Relaxed structures from a DFT study of interstitial Ti in Y3Al5O12 (Ia-3d)

They can include metastable forms and reference structures, such as a clean host or a free molecule. Learned potentials proposed many of the starting structures, and made any amorphous part.

A periodic cell (Al20O48TiY12, charge +4), relaxed in DD-RSH-CAM:
81
Lattice="6.0052 6.0052 -6.0052 6.0052 6.0052 6.0052 6.0052 -6.0052 -6.0052" pbc="T T T"
O 11.605 0.766 -10.172
Al 10.866 -0.759 -9.674
O 13.161 2.23 -8.616
O 9.417 1.375 -8.366
Ti 11.192 1.497 -8.205
Al 12.665 3.743 -7.86
O 8.389 3.399 -7.224
O 7.796 -0.349 -6.592
O 6.579 -4.182 -6.43
O 11.367 1.64 -6.432
O 12.653 4.278 -6.257
Al 9.016 -1.5 -6.026
Al 9.023 4.515 -6.017
Y 8.917 1.507 -5.92
Y 14.926 4.51 -5.928
Al 11.99 6.047 -5.926
O 6.59 1.834 -5.653
O 10.222 -0.381 -5.394
O 7.791 5.672 -5.418
O 13.8 6.427 -5.382
O 5.391 4.392 -5.209
O 8.417 -2.656 -4.793
O 14.381 2.593 -4.799
O 9.589 3.361 -4.798
Y 6.064 -2.902 -4.684
Y 11.995 3.003 -4.55
Al 6.075 2.931 -4.439
O 6.311 -0.565 -4.252
O 12.356 0.561 -4.157
O 11.689 5.419 -4.186
O 15.258 4.741 -3.655
O 8.648 1.175 -3.588
O 9.43 7.199 -3.584
O 13.159 8.463 -3.353
O 4.806 2.45 -3.335
O 7.248 3.581 -3.317
Y 4.454 0.116 -3.061
Al 7.433 0.075 -3.072
Y 7.683 5.92 -3.066
Al 9.074 8.922 -3.054
Y 10.518 0.016 -3.008
Al 9.055 2.996 -2.977
Al 14.926 2.975 -2.989
Al 10.581 6.002 -2.983
Y 13.553 6.017 -2.993
O 10.793 2.366 -2.678
O 13.187 3.602 -2.686
O 5.045 -2.537 -2.599
O 8.192 -1.394 -2.393
O 2.61 1.221 -2.39
O 9.442 4.784 -2.407
O 5.592 5.542 -2.049
O 6.331 0.576 -1.809
O 11.681 6.654 -1.791
Al 11.985 3.02 -1.576
Y 6.06 2.902 -1.456
Y 12.012 9.009 -1.511
O 8.449 2.628 -1.204
O 3.589 3.375 -1.232
O 9.568 8.701 -1.207
O 4.229 -0.36 -0.593
O 10.207 0.317 -0.571
O 7.757 6.324 -0.589
O 11.407 4.237 -0.439
Al 12.055 0.1 -0.069
Al 11.981 6.024 -0.053
Y 3.035 1.508 -0.037
Al 9.029 1.519 0.035
Y 9.03 4.511 -0.026
Al 8.966 7.501 -0.027
Al 6.038 5.935 0.147
O 6.555 4.196 0.34
O 5.385 1.796 0.388
O 10.207 6.395 0.555
O 9.591 2.694 1.246
Al 5.944 3.024 1.507
O 8.665 4.826 2.448
O 4.746 3.648 2.663
Al 8.856 3.088 2.966
Al 7.496 5.999 3.058
O 6.343 5.376 4.257

A periodic cell (Al20O48TiY12, charge +3, net moment 1 μB), relaxed in DD-RSH-CAM:
81
Lattice="6.0052 6.0052 -6.0052 6.0052 6.0052 6.0052 6.0052 -6.0052 -6.0052" pbc="T T T"
O 11.607 0.55 -10.238
Al 9.022 -2.984 -8.999
Al 10.453 -0.031 -9.029
O 13.199 2.378 -8.688
O 9.35 1.182 -8.433
Al 11.994 2.97 -7.529
O 8.394 3.284 -7.284
O 7.843 -0.377 -6.598
O 6.576 -4.25 -6.39
O 11.386 1.779 -6.359
O 12.669 4.158 -6.434
Al 8.884 4.445 -6.162
Al 9.035 -1.518 -6.019
Al 6.105 -0.028 -5.992
Al 11.959 -0.049 -5.993
Y 9.027 1.448 -6.018
Y 15.022 4.489 -6.014
Al 17.969 5.998 -6.01
O 6.662 1.787 -5.605
O 13.859 6.333 -5.48
O 10.221 -0.393 -5.381
O 7.911 5.631 -5.295
O 8.423 -2.677 -4.842
O 14.394 2.656 -4.756
O 9.544 3.506 -4.76
Y 5.97 -3.02 -4.535
Y 12.11 2.908 -4.511
Al 6.026 2.987 -4.495
O 11.82 5.266 -4.335
O 6.363 -0.606 -4.231
O 12.395 0.562 -4.204
Ti 10.04 5.423 -4.206
O 8.665 1.152 -3.605
O 15.349 4.769 -3.629
O 9.402 7.203 -3.507
O 4.79 2.377 -3.397
O 13.239 8.393 -3.417
O 7.233 3.579 -3.327
Al 8.963 -2.979 -3.093
Al 15.025 8.941 -3.061
Al 7.52 -0.056 -3.022
Y 10.538 -0.053 -3.001
Y 4.53 -0.028 -3.04
Al 8.953 2.856 -2.979
Y 13.482 5.985 -3.005
Y 7.339 6.031 -2.938
O 10.771 2.45 -2.681
O 4.777 -2.418 -2.645
O 13.238 3.548 -2.616
O 8.658 -1.271 -2.419
O 2.678 1.169 -2.414
O 9.405 5.047 -2.329
Al 10.082 6.692 -1.908
O 6.366 0.539 -1.829
O 5.572 5.396 -1.79
O 11.773 6.682 -1.731
Y 5.975 2.971 -1.499
Al 11.986 3.003 -1.516
Y 12.134 9.027 -1.506
O 8.439 2.626 -1.222
O 3.62 3.365 -1.234
O 9.577 8.333 -1.24
O 10.232 0.323 -0.645
O 7.729 6.349 -0.574
O 4.194 -0.417 -0.424
O 11.444 4.211 -0.369
Al 6.141 -0.034 -0.092
Y 2.916 1.541 -0.147
Al 9.048 1.471 -0.035
Y 8.934 4.434 0.052
Al 8.858 7.463 0.15
O 11.441 10.192 0.345
O 5.419 1.718 0.35
O 6.559 4.171 0.358
O 10.179 6.337 0.372
O 9.624 2.599 1.184
Al 5.979 2.94 1.495
O 8.672 4.786 2.376
O 4.792 3.538 2.677
Al 7.529 5.975 2.998
O 6.448 5.386 4.248

A periodic cell (Al20O48TiY12, charge +2, net moment 2 μB), relaxed in DD-RSH-CAM:
81
Lattice="6.0052 6.0052 -6.0052 6.0052 6.0052 6.0052 6.0052 -6.0052 -6.0052" pbc="T T T"
O 11.61 0.546 -10.241
Al 10.464 -0.031 -9.025
O 13.188 2.383 -8.687
O 9.354 1.178 -8.439
Al 11.988 2.957 -7.532
O 8.378 3.269 -7.3
O 7.837 -0.376 -6.582
O 12.694 4.146 -6.473
O 6.572 -4.246 -6.395
O 11.374 1.788 -6.349
Al 8.884 4.442 -6.191
Al 9.031 -1.519 -6.016
Al 6.095 -0.022 -5.969
Al 11.962 -0.037 -5.984
Y 9.026 1.454 -6.013
Y 15.025 4.49 -6.009
Al 17.994 5.987 -6.012
O 6.661 1.79 -5.592
O 13.889 6.341 -5.502
O 10.219 -0.391 -5.38
O 7.85 5.62 -5.377
O 8.413 -2.67 -4.841
O 14.4 2.662 -4.751
O 9.515 3.476 -4.796
Y 5.973 -3.028 -4.532
Al 6.022 2.991 -4.491
Y 12.099 2.969 -4.511
O 11.908 5.242 -4.365
Ti 9.972 5.483 -4.299
O 6.366 -0.607 -4.207
O 12.384 0.563 -4.196
O 8.668 1.161 -3.595
O 15.359 4.767 -3.621
O 9.345 7.246 -3.488
O 4.798 2.381 -3.382
O 13.231 8.38 -3.422
O 7.23 3.589 -3.327
Al 8.951 -2.98 -3.087
Al 15.017 8.929 -3.07
Y 4.527 -0.054 -2.995
Al 7.527 -0.048 -3.009
Y 10.543 -0.042 -3.002
Al 8.966 2.891 -2.989
Al 3.02 3.018 -2.988
Y 13.468 5.964 -3.013
Y 7.375 6.009 -2.942
O 10.771 2.466 -2.678
O 4.769 -2.437 -2.65
O 13.249 3.541 -2.601
O 8.67 -1.266 -2.417
O 2.67 1.172 -2.421
O 9.378 5.058 -2.228
Al 10.095 6.68 -1.96
O 6.383 0.551 -1.814
O 5.582 5.4 -1.782
O 11.778 6.687 -1.714
Y 5.985 2.959 -1.488
Al 11.988 3.01 -1.514
Y 12.12 9.017 -1.506
O 8.443 2.629 -1.231
O 3.627 3.363 -1.225
O 9.592 8.322 -1.228
O 10.25 0.324 -0.653
O 4.199 -0.441 -0.536
O 7.716 6.368 -0.532
O 11.457 4.215 -0.358
Al 6.159 -0.06 -0.071
Y 2.919 1.526 -0.139
Al 9.066 1.479 -0.052
Y 8.944 4.45 0.035
Al 8.881 7.461 0.163
O 11.423 10.181 0.341
O 5.404 1.701 0.37
O 6.553 4.164 0.363
O 10.19 6.336 0.445
O 9.63 2.602 1.174
Al 5.97 2.936 1.499
O 8.662 4.776 2.387
O 4.788 3.539 2.68
Al 7.524 5.973 2.993
O 6.435 5.376 4.233

A periodic cell (Al20O48TiY12, charge +1, net moment 3 μB), relaxed in DD-RSH-CAM:
81
Lattice="6.0052 6.0052 -6.0052 6.0052 6.0052 6.0052 6.0052 -6.0052 -6.0052" pbc="T T T"
O 11.714 0.466 -10.19
Al 10.517 -0.015 -8.994
Al 8.969 3.006 -8.971
O 13.193 2.539 -8.71
O 9.381 1.208 -8.422
Al 11.997 3.02 -7.513
O 8.39 3.365 -7.203
O 7.802 -0.371 -6.593
O 11.425 1.796 -6.378
O 12.631 4.201 -6.367
O 6.471 -4.182 -6.305
Al 9.025 -1.506 -6.021
Al 11.974 -0.001 -5.966
Y 9.005 1.502 -6.002
Al 9.024 4.51 -6.022
Y 15.004 4.505 -5.996
Al 12.052 5.968 -6.008
O 6.601 1.791 -5.647
O 7.829 5.707 -5.54
O 10.206 -0.36 -5.387
O 13.801 6.365 -5.412
O 8.543 -2.702 -4.825
O 14.42 2.645 -4.793
O 9.596 3.375 -4.798
Y 5.731 -2.724 -4.505
Al 6.009 2.993 -4.513
Y 12.016 3 -4.504
O 6.368 -0.549 -4.226
O 12.37 0.595 -4.217
O 11.639 5.42 -4.211
O 8.651 1.214 -3.598
O 15.376 4.809 -3.622
O 9.307 7.186 -3.467
O 4.804 2.413 -3.373
O 7.229 3.555 -3.364
O 13.225 8.414 -3.362
Y 4.505 0.036 -3.039
Al 7.516 0.012 -3.006
Y 10.511 0.011 -3.013
Al 9.047 2.963 -3.001
Al 15.017 3.042 -3.044
Al 10.505 5.991 -2.987
Y 13.513 6.01 -3.007
Y 7.508 5.73 -2.728
O 4.729 -2.374 -2.578
O 10.815 2.384 -2.642
O 13.219 3.591 -2.632
O 2.642 1.223 -2.452
O 8.663 -1.188 -2.426
O 9.434 4.728 -2.375
O 6.377 0.592 -1.8
O 11.65 6.625 -1.806
O 5.582 5.378 -1.726
Y 6.042 2.967 -1.502
Al 11.995 3.019 -1.497
Y 12.022 8.999 -1.502
O 3.632 3.429 -1.279
O 8.418 2.634 -1.203
O 9.586 8.663 -1.19
O 4.282 -0.425 -0.629
O 10.198 0.347 -0.578
O 7.787 6.367 -0.553
O 11.384 4.282 -0.426
Y 3.28 1.502 -0.278
Al 8.999 1.494 0.003
Y 8.974 4.505 0.036
Al 12.009 6.047 -0.039
Al 9.006 7.516 0.01
O 11.435 10.198 0.346
O 5.455 1.781 0.361
O 6.598 4.206 0.369
O 10.211 6.377 0.59
O 9.562 2.642 1.222
Ti 1.504 1.502 1.499
Al 6.017 3.001 1.509
O 8.638 4.803 2.411
O 4.817 3.581 2.655
Al 7.499 6.009 2.991
Al 3.057 3.057 3.055
O 6.353 5.429 4.192
Al 5.953 5.953 5.952

A periodic cell (Al20O48TiY12, net moment 2 μB), relaxed in DD-RSH-CAM:
81
Lattice="6.0052 6.0052 -6.0052 6.0052 6.0052 6.0052 6.0052 -6.0052 -6.0052" pbc="T T T"
O 11.715 0.444 -10.187
Al 10.519 -0.019 -8.992
O 13.193 2.559 -8.7
O 9.38 1.197 -8.407
Al 11.996 3.012 -7.505
O 8.375 3.356 -7.198
O 7.813 -0.369 -6.609
O 11.431 1.787 -6.368
O 12.63 4.196 -6.363
O 6.454 -4.183 -6.314
Al 9.029 -1.509 -6.023
Al 11.985 -0.015 -5.96
Y 9.008 1.499 -6.005
Al 9.019 4.504 -6.023
Y 15.002 4.509 -5.997
Al 12.042 5.964 -6.018
O 6.624 1.802 -5.651
O 7.822 5.704 -5.558
O 10.204 -0.36 -5.383
O 13.79 6.356 -5.418
O 8.562 -2.704 -4.827
O 14.415 2.655 -4.799
O 9.598 3.371 -4.802
Ti 7.495 -4.492 -4.503
Y 5.687 -2.676 -4.505
Al 6.013 2.996 -4.515
Y 12.016 2.999 -4.505
O 6.423 -0.525 -4.248
O 12.36 0.599 -4.211
O 11.644 5.419 -4.208
O 8.661 1.225 -3.591
O 15.375 4.811 -3.627
O 4.808 2.433 -3.38
O 7.235 3.557 -3.366
O 9.309 7.193 -3.448
O 13.214 8.392 -3.359
Y 4.492 -0.045 -3.109
Al 15.03 3.031 -3.05
Al 9.054 -2.944 -2.957
Al 7.522 0.025 -3.004
Y 10.507 0.013 -3.012
Al 9.053 2.972 -2.99
Al 10.511 5.997 -2.986
Y 13.516 6.008 -3.005
Al 14.966 9.002 -2.965
Y 7.522 5.733 -2.708
O 10.82 2.384 -2.645
O 13.229 3.585 -2.642
O 4.707 -2.399 -2.534
O 2.635 1.219 -2.468
O 8.667 -1.179 -2.427
O 9.45 4.727 -2.394
O 6.38 0.583 -1.801
O 11.659 6.641 -1.812
O 5.582 5.379 -1.721
Y 6.051 2.958 -1.502
Al 12.004 3.02 -1.504
Y 12.021 9.001 -1.502
O 3.63 3.428 -1.284
O 8.428 2.631 -1.202
O 9.581 8.684 -1.199
O 4.282 -0.439 -0.61
O 10.191 0.344 -0.576
O 11.409 4.304 -0.47
O 7.791 6.373 -0.538
Y 3.271 1.489 -0.297
Al 11.955 -0.045 -0.046
Al 8.987 1.489 0.001
Al 12.018 6.056 -0.041
Al 9.001 7.535 -0.005
Y 9.056 4.519 0.106
O 11.431 10.197 0.342
O 5.45 1.775 0.362
O 6.577 4.202 0.376
O 10.238 6.452 0.56
O 9.54 2.588 1.244
Al 6.013 2.997 1.51
O 8.563 4.776 2.44
O 4.818 3.585 2.659
Al 7.48 6.014 3.005
O 6.332 5.434 4.2

A periodic cell (Al20O48TiY12, charge -1, net moment 1 μB), relaxed in DD-RSH-CAM:
81
Lattice="6.0052 6.0052 -6.0052 6.0052 6.0052 6.0052 6.0052 -6.0052 -6.0052" pbc="T T T"
O 11.706 0.426 -10.194
Al 10.506 -0.012 -8.998
O 13.195 2.576 -8.702
O 9.367 1.205 -8.415
Al 11.998 3.018 -7.504
O 8.377 3.353 -7.197
O 7.807 -0.358 -6.601
O 11.415 1.799 -6.366
O 12.644 4.194 -6.358
O 6.439 -4.185 -6.311
Al 9.022 -1.499 -6.017
Al 11.974 -0.011 -5.958
Y 9.009 1.505 -6.003
Al 9.024 4.5 -6.024
Y 15.003 4.507 -5.999
Al 12.052 5.975 -6.019
O 6.617 1.795 -5.664
O 7.825 5.697 -5.591
O 10.195 -0.351 -5.37
O 13.803 6.35 -5.398
O 8.578 -2.698 -4.821
O 14.406 2.664 -4.797
O 9.606 3.366 -4.802
Y 5.702 -2.689 -4.502
Al 6.014 2.996 -4.531
Y 12.009 3.003 -4.508
Ti 7.524 7.486 -4.5
O 6.419 -0.524 -4.242
O 12.35 0.61 -4.212
O 11.652 5.412 -4.208
O 8.668 1.213 -3.611
O 15.365 4.819 -3.639
O 4.788 2.453 -3.43
O 7.247 3.535 -3.412
O 9.319 7.19 -3.415
O 13.22 8.399 -3.347
Al 15.027 3.04 -3.052
Y 4.507 0.022 -3.038
Al 7.535 0.014 -3.006
Y 10.509 0.012 -3.011
Al 9.043 2.963 -2.991
Al 10.517 5.992 -2.987
Y 13.514 6.008 -3.005
Al 14.973 9.019 -2.972
Al 9.055 9.055 -2.952
O 10.824 2.372 -2.651
Y 7.506 5.697 -2.673
O 13.214 3.599 -2.646
O 4.713 -2.405 -2.541
O 2.596 1.238 -2.487
O 8.681 -1.186 -2.428
O 9.476 4.711 -2.403
O 6.432 0.559 -1.783
O 11.664 6.638 -1.813
O 5.536 5.412 -1.706
Y 6.042 2.98 -1.5
Al 11.999 3.017 -1.504
Y 12.022 9 -1.502
O 3.599 3.469 -1.299
O 8.456 2.576 -1.221
O 9.584 8.684 -1.184
O 4.298 -0.461 -0.603
O 10.197 0.329 -0.575
O 11.416 4.298 -0.462
O 7.77 6.413 -0.519
Y 3.308 1.501 -0.333
Al 9 1.476 0.005
Y 8.98 4.502 0.03
Al 12.002 6.049 -0.034
Al 9.005 7.535 0.012
O 11.438 10.196 0.325
O 5.472 1.766 0.404
O 6.556 4.224 0.43
O 10.23 6.433 0.553
O 9.539 2.596 1.238
Al 6.012 2.996 1.528
O 8.581 4.783 2.445
O 4.817 3.577 2.677
Al 7.479 6.008 2.988
O 6.332 5.431 4.187
Al 5.96 5.958 5.956

A periodic cell (Al20O48TiY12, charge -2), relaxed in DD-RSH-CAM:
81
Lattice="6.0052 6.0052 -6.0052 6.0052 6.0052 6.0052 6.0052 -6.0052 -6.0052" pbc="T T T"
O 11.697 0.436 -10.206
Al 10.511 -0.008 -9.002
O 13.21 2.553 -8.689
O 9.365 1.203 -8.411
Al 12.005 3.009 -7.506
O 8.371 3.354 -7.19
O 7.806 -0.354 -6.603
O 11.415 1.8 -6.359
O 12.65 4.187 -6.359
O 6.448 -4.195 -6.326
Al 9.017 -1.498 -6.015
Al 11.98 -0.015 -5.96
Y 9.009 1.502 -6.006
Al 9.018 4.501 -6.014
Y 15.004 4.507 -5.999
Al 12.052 5.975 -6.021
O 6.619 1.799 -5.67
O 7.81 5.683 -5.567
O 10.191 -0.351 -5.365
O 13.805 6.341 -5.396
O 8.569 -2.682 -4.81
O 14.402 2.673 -4.801
O 9.605 3.358 -4.802
Y 5.685 -2.683 -4.504
Al 6.014 2.996 -4.536
Y 12.01 3.006 -4.505
O 6.429 -0.502 -4.245
O 12.342 0.61 -4.208
O 11.655 5.409 -4.206
O 8.674 1.209 -3.611
O 15.366 4.825 -3.644
O 4.78 2.463 -3.446
O 7.247 3.512 -3.419
O 9.328 7.201 -3.429
O 13.217 8.397 -3.338
Al 15.029 3.037 -3.052
Y 4.505 0.013 -3.03
Al 7.539 0.013 -3.008
Y 10.509 0.011 -3.009
Al 9.037 2.965 -2.987
Al 10.513 5.995 -2.991
Y 13.514 6.006 -3.003
Al 9.05 9.047 -2.958
Al 14.972 9.021 -2.973
O 10.827 2.368 -2.651
Y 7.505 5.695 -2.666
O 13.215 3.602 -2.649
O 4.703 -2.421 -2.516
O 2.585 1.242 -2.511
O 8.683 -1.189 -2.425
O 9.494 4.703 -2.415
O 6.448 0.548 -1.776
O 11.662 6.643 -1.818
O 5.518 5.422 -1.696
Y 6.023 2.979 -1.504
Al 12.002 3.016 -1.504
Y 12.02 9 -1.502
O 3.589 3.496 -1.31
O 8.46 2.569 -1.225
O 9.588 8.685 -1.187
O 4.308 -0.49 -0.587
O 10.196 0.329 -0.579
O 11.427 4.309 -0.486
O 7.769 6.424 -0.493
Y 3.335 1.504 -0.354
Al 8.994 1.473 0.004
Y 9.001 4.507 0.03
Al 11.999 6.049 -0.029
Al 9.005 7.541 0.013
Al 11.968 11.969 -0.04
O 11.431 10.197 0.322
O 5.5 1.762 0.417
O 6.549 4.227 0.436
O 10.238 6.451 0.547
O 9.511 2.582 1.242
Ti 1.527 1.498 1.48
Al 6.017 2.997 1.531
O 8.564 4.776 2.455
O 4.817 3.581 2.677
Al 7.474 6.01 2.989
O 6.331 5.43 4.192

A periodic cell (Al20O48TiY12, charge +3, net moment 1 μB), relaxed in HSE06:
81
Lattice="6.0052 6.0052 -6.0052 6.0052 6.0052 6.0052 6.0052 -6.0052 -6.0052" pbc="T T T"
O 11.623 0.513 -10.202
O 13.113 2.291 -8.631
Ti 10.986 1.215 -8.42
O 9.21 1.323 -8.268
Al 12.134 3.176 -7.448
O 8.344 3.426 -7.167
O 7.781 -0.389 -6.57
O 11.461 1.77 -6.497
O 6.606 -4.173 -6.334
O 12.641 4.29 -6.28
Al 6.053 -5.927 -6.033
Al 9.031 -1.488 -6.007
Al 9.027 4.523 -5.974
Y 14.904 4.51 -6.018
Y 8.918 1.507 -5.914
Al 12 6.064 -5.938
O 6.639 1.748 -5.663
O 10.247 -0.324 -5.435
O 7.816 5.678 -5.372
O 13.786 6.424 -5.374
O 5.423 4.239 -5.343
O 8.422 -2.617 -4.758
O 14.348 2.602 -4.785
O 9.639 3.358 -4.777
Y 6.075 -2.871 -4.543
Al 6.153 2.844 -4.462
Y 11.992 3.014 -4.449
O 6.331 -0.599 -4.177
O 12.353 0.616 -4.165
O 11.664 5.415 -4.186
O 15.252 4.738 -3.678
Al 4.939 4.914 -3.677
O 8.615 1.208 -3.578
O 9.41 7.238 -3.566
O 4.826 2.6 -3.337
O 7.271 3.599 -3.344
O 13.171 8.463 -3.333
Y 4.477 0.036 -2.975
Al 7.481 0.005 -2.974
Y 10.478 -0.003 -2.958
Al 9.056 2.991 -2.952
Al 14.916 2.987 -2.973
Y 7.676 5.949 -3.02
Al 10.563 6.026 -2.971
Y 13.538 6.006 -2.984
O 4.806 -2.545 -2.584
O 10.794 2.361 -2.607
O 13.177 3.607 -2.621
O 8.562 -1.246 -2.37
O 2.64 1.227 -2.379
O 9.441 4.789 -2.378
O 5.606 5.343 -2.013
O 6.343 0.637 -1.778
O 11.669 6.645 -1.765
Al 11.982 3.012 -1.484
Y 11.998 9.015 -1.485
Y 6.069 2.947 -1.427
O 8.44 2.642 -1.17
O 3.594 3.372 -1.211
O 9.591 8.664 -1.187
O 4.234 -0.362 -0.598
O 7.779 6.335 -0.597
O 10.227 0.325 -0.548
O 11.378 4.235 -0.363
Y 3.032 1.529 0.017
Y 9.033 4.504 0.031
Al 11.996 5.993 -0.017
Al 8.989 7.5 0.015
Al 9.038 1.508 0.061
Al 6.055 5.983 0.127
O 5.375 1.815 0.408
O 6.59 4.224 0.376
O 10.225 6.402 0.639
O 9.616 2.651 1.286
Al 5.967 3.036 1.532
O 8.642 4.833 2.438
O 4.779 3.661 2.676
Al 3.041 3.01 3.01
Al 8.88 3.099 3.031
Al 7.489 6.025 3.053
O 6.355 5.402 4.268

A periodic cell (Al20O48TiY12, charge +3, net moment 1 μB), relaxed in DD-RSH-CAM:
81
Lattice="6.0052 6.0052 -6.0052 6.0052 6.0052 6.0052 6.0052 -6.0052 -6.0052" pbc="T T T"
O 11.612 0.504 -10.204
O 13.111 2.29 -8.635
Ti 10.98 1.205 -8.425
O 9.203 1.332 -8.269
Al 12.133 3.156 -7.453
O 8.348 3.431 -7.161
O 7.78 -0.386 -6.547
O 11.475 1.755 -6.51
O 6.591 -4.165 -6.329
O 12.623 4.279 -6.292
Al 6.048 -5.914 -6.026
Al 9.033 -1.485 -6.007
Al 9.024 4.525 -5.974
Y 14.887 4.508 -6.021
Y 8.91 1.511 -5.913
Al 11.997 6.063 -5.94
O 6.625 1.753 -5.657
O 10.251 -0.322 -5.453
O 7.818 5.682 -5.381
O 13.783 6.421 -5.394
O 5.439 4.24 -5.331
O 8.439 -2.615 -4.756
O 14.356 2.601 -4.789
O 9.632 3.358 -4.782
Y 6.092 -2.86 -4.54
Al 6.156 2.851 -4.458
Y 11.99 3.019 -4.446
O 6.332 -0.589 -4.173
O 12.355 0.603 -4.153
O 11.665 5.431 -4.187
O 15.251 4.732 -3.681
Al 4.929 4.906 -3.693
O 8.623 1.2 -3.566
O 9.415 7.238 -3.553
O 4.833 2.633 -3.335
O 7.288 3.575 -3.348
O 13.165 8.484 -3.332
Y 4.48 0.034 -2.971
Al 7.482 0.006 -2.972
Al 9.059 2.99 -2.952
Al 14.912 2.989 -2.974
Y 7.676 5.946 -3.032
Al 10.568 6.028 -2.971
Y 13.539 6.004 -2.985
Al 9.057 9.014 -2.995
Y 10.482 0.004 -2.947
O 4.813 -2.581 -2.59
O 10.796 2.379 -2.608
O 13.174 3.593 -2.621
O 8.565 -1.243 -2.382
O 2.645 1.228 -2.396
O 9.441 4.794 -2.394
O 5.611 5.332 -2.054
O 6.342 0.629 -1.783
O 11.674 6.634 -1.766
Al 11.981 3.016 -1.482
Y 12.001 9.015 -1.486
Y 6.077 2.954 -1.434
O 8.452 2.644 -1.169
O 3.568 3.371 -1.208
O 9.578 8.666 -1.185
O 4.23 -0.359 -0.585
O 7.783 6.328 -0.573
O 10.22 0.322 -0.536
O 11.393 4.237 -0.358
Y 3.035 1.53 0.019
Y 9.04 4.496 0.031
Al 11.995 5.998 -0.02
Al 8.989 7.501 0.015
Al 9.034 1.507 0.06
Al 6.064 5.985 0.15
O 5.388 1.82 0.401
O 6.573 4.226 0.378
O 10.221 6.399 0.627
O 9.592 2.65 1.285
Al 5.964 3.037 1.531
O 8.644 4.832 2.464
O 4.781 3.652 2.679
Al 8.873 3.095 3.036
Al 7.491 6.025 3.063
O 6.353 5.422 4.278
